Computed properties of NaSrZnBi (F-43m)

This crystal was derived from NaSrHgSb (F-43m) by replacing Sb by Bi, then replacing Hg by Zn.

VASP relaxed the cell in HSE06, with PBE PAW potentials (Na_pv, Zn, Sr_sv, Bi_d), a 450 eV cutoff, Gaussian smearing of 0.02 eV, 25% exact exchange screened at 0.2 1/Å, and energies, forces and stresses corrected to twice the k-points along each axis by r2SCAN's change. That geometry also served for RPA@r2SCAN (VASP) and mBJ (VASP). A copy was also relaxed with the machine-learned potential PET-MAD-S 1.6.

Computing times, on virtual CPUs of a shared Intel Xeon server
Method | k-points | One run
HSE06 (VASP) | 3×3×3 | 3.5 min on 1 CPU
r2SCAN (VASP) | 6×6×6 | 1.8 min on 1 CPU
mBJ (VASP) | 6×6×6 | 40 s on 1 CPU
TM (VASP) | 6×6×6 | 1.9 min on 1 CPU
HSEsol (VASP) | 3×3×3 | 2.2 min on 1 CPU
RPA@r2SCAN (VASP) | n/a | 89 min on 16 CPUs
PET-MAD-S 1.6 | n/a | under 1 s on 1 CPU
One run is the wall time to compute the 4-atom cell from scratch, at fixed geometry with those k-points, plus any analysis of its bands, orbitals and charges, which differs between methods. Semilocal runs correct the energies, forces and stresses of HSE06 (VASP) for a coarse k-mesh, and a single run's time leaves them out. The RPA's time for a cell covers about twenty starts of its program, on the primitive cell and several k-meshes, which count as one run.

Spin-orbit coupling is left out of the properties listed below, though the crystal holds Bi. The RPA's numerical error is about 5 meV per atom in a crystal with a clear gap and 15 in one without, or at times three times that, so it doesn't resolve smaller differences. The HSE06 k-mesh is coarse, which can put its gap about 0.05 eV off.

{"space_group": "F-43m (No. 216)", "abc_angstrom": [7.834, 7.834, 7.834], "angles": [90, 90, 90], "sites": [["Na", "4a", 0, 0, 0], ["Sr", "4b", 0, 0, 0.5], ["Bi", "4d", 0.25, 0.25, 0.75], ["Zn", "4c", 0.25, 0.25, 0.25]]}

At 0 K, PET-MAD-S 1.6 finds it unstable, with imaginary vibration in a supercell of 32 atoms (down to 26i cm⁻¹).

Band gap (eV): HSE06 gives 0.41, mBJ gives 0.51
Formation energy (eV/atom): HSE06 gives −0.466, RPA@r2SCAN gives −0.513, PET-MAD-S 1.6 gives −0.466
Volume per atom (Å³): HSE06 gives 30.05, PET-MAD-S 1.6 gives 29.93
Bulk modulus (GPa): PET-MAD-S 1.6 gives 26
Harmonic-mean electron mass (m_e): HSE06 gives 0.194
Harmonic-mean hole mass (m_e): HSE06 gives 0.20

In HSE06 the gap is direct.